Relaxed structures: NdB3O6

Films of NdB3O6 were cut with (010), (100) or (110) faces. Each has the bulk's composition, and bare surfaces. The in-plane lattice was held at the bulk's, and all atoms relaxed.

The (100) surface of NdB3O6 (C2/c), 7.9 Å film, spin-polarized, relaxed in PBEsol:
40
Lattice="6.3339 0 0 0 8.0331 0 0 0 20.4589" pbc="T T F"
O 4.588 0.675 6.658
O 1.421 7.358 6.658
B 1.707 0.51 6.932
B 4.874 7.523 6.932
O 1.983 1.746 7.21
O 5.15 6.287 7.21
O 0.219 3.421 7.811
O 3.386 4.613 7.811
B 1.013 2.391 8.312
Nd 4.357 2.511 8.304
Nd 1.19 5.522 8.304
B 4.18 5.642 8.312
O 0.172 1.25 8.745
O 3.339 6.783 8.745
O 2.007 2.73 9.337
O 5.174 5.303 9.337
B 0.452 0.571 9.934
O 4.012 0.714 9.939
O 0.845 7.319 9.939
B 3.619 7.462 9.934
O 4.618 3.302 10.52
B 1.844 3.445 10.525
B 5.011 4.588 10.525
O 1.451 4.731 10.52
O 0.29 1.286 11.122
O 3.457 6.747 11.122
O 2.125 2.767 11.714
O 5.292 5.266 11.714
B 1.284 1.626 12.146
B 4.451 6.407 12.146
Nd 4.273 1.505 12.155
Nd 1.106 6.528 12.155
O 2.077 0.596 12.648
O 5.244 7.437 12.648
O 0.314 2.27 13.249
O 3.48 5.763 13.249
B 0.589 3.507 13.527
B 3.756 4.526 13.527
O 4.042 3.342 13.801
O 0.875 4.691 13.801
